Tetragonal Cs3Cu2Cl3IBr from first principles

This crystal was derived from Cs3Ag2Cl3Br2 (I4/mmm) by replacing 50% of the Br by I in an ordered pattern, then replacing Ag by Cu.

VASP relaxed the cell in HSE06, with PBE PAW potentials (Cl, Cu, Br, I_GW, Cs_sv), a 500 eV cutoff, Gaussian smearing of 0.02 eV, 25% exact exchange screened at 0.2 1/Å, and energies, forces and stresses corrected to twice the k-points along each axis by r2SCAN's change. A copy was also relaxed with r2SCAN (VASP) and the machine-learned potential PET-MAD-S 1.6.

Computing times, on virtual CPUs of a shared Intel Xeon server
Method | k-points | One run
HSE06 (VASP) | 3×3×3 | 4.8 min on 12 CPUs
r2SCAN (VASP) | 5×5×5 | 3.9 min on 6 CPUs
SCAN+rVV10 (VASP) | 5×5×5 | 14 min on 2 CPUs
r2SCAN+D4 (VASP) | 5×5×5 | 16 min on 2 CPUs
B1WC (VASP) | 3×3×3 | 2 min on 16 CPUs
PET-MAD-S 1.6 | n/a | under 1 s on 1 CPU
One run is the wall time to compute the 10-atom cell from scratch, at fixed geometry with those k-points, plus any analysis of its bands, orbitals and charges, which differs between methods. Semilocal runs correct the energies, forces and stresses of HSE06 (VASP) for a coarse k-mesh, and a single run's time leaves them out.

A machine-learned potential finds that this structure, once disturbed, distorts and gains at least 42 meV per atom. Spin-orbit coupling is left out of the properties listed below, though the crystal holds I. The formation energy's elemental references include the Br2 molecule and the I2 molecule. The HSE06 k-mesh is coarse, which can put its gap about 0.05 eV off.

The crystal is tetragonal (I-4m2). Its primitive cell in POSCAR format:
Cs3Cu2Cl3IBr
1.0
0 -5.1586 0
-5.1586 0 0
2.5793 -2.5793 -13.3365
Cl I Br Cu Cs
3 1 1 2 3
Direct
0.5 0.5 0
0.1273 0.8727 0.7453
0.8727 0.1273 0.2547
0.75 0.75 0.5
0.25 0.25 0.5
0.2134 0.7866 0.5732
0.7866 0.2134 0.4268
0 0 0
0.364 0.636 0.2719
0.636 0.364 0.7281

Method | Band gap (eV) | Formation energy (eV/atom) | Volume per atom (Å³) | Harmonic-mean electron mass (m_e)
HSE06 | 2.28 | −1.404 | 35.49 | n/a
r2SCAN | 1.10 | −1.459 | 34.67 | 0.452
PET-MAD-S 1.6 | n/a | −1.472 | 34.65 | n/a

In HSE06 the gap is indirect.

At 0 K, PET-MAD-S 1.6 finds it unstable, with imaginary vibration at the zone centre (down to 37i cm⁻¹).